Ru2CoAl3 (Cmmm)

The starting structure is that of RuAl (Pm-3m), with 1/3 of the Ru replaced by Co in one ordered arrangement.

The geometry is from PBEsol (420 eV cutoff) under symmetry constraints. Values from the machine-learned potential SevenNet-0 and r2SCAN follow a separate relaxation.

Computing times, on virtual CPUs of a shared Intel Xeon (Granite Rapids) server
Method | k-points | One run
PBEsol | 10×10×14 | 78 s on 2 CPUs
r2SCAN | 10×10×14 | 84 s on 2 CPUs
SevenNet-0 | n/a | under 1 s on 1 CPU
One run is the wall time to compute the 6-atom cell from scratch, at fixed geometry with those k-points, plus any analysis of its bands, orbitals and charges, which differs between methods.

The density of states is a broadened average over interpolated bands, and can be 20% or more from the value at the Fermi level itself. The properties listed below are for a state with no moment on Co.

The crystal is orthorhombic (Cmmm). Its primitive cell in fractional coordinates:
a, b, c = 6.527, 6.527, 2.961 Å; α, β, γ = 90°, 90°, 143.1°
Al 0 0 0
Al 0.3359 0.6641 0
Al 0.6641 0.3359 0
Co 0.5 0.5 0.5
Ru 0.8361 0.1639 0.5
Ru 0.1639 0.8361 0.5

At 0 K, PBEsol finds no imaginary vibration at the zone centre.

Property | PBEsol | SevenNet-0 | r2SCAN
Formation energy (eV/atom) | −0.624 | −0.675 | −0.659
Volume per atom (Å³) | 12.62 | 13.08 | 12.69
Bulk modulus (GPa) | 209 | 171 | n/a
Density of states at E_F (states/eV per atom) | 0.75 | n/a | 0.66
Shear modulus (GPa) | 114 | 63 | n/a
Highest phonon at Γ (cm⁻¹) | 387 | 304 | n/a

It has no band gap in PBEsol, and the states at the Fermi level are mainly Ru d and Co d.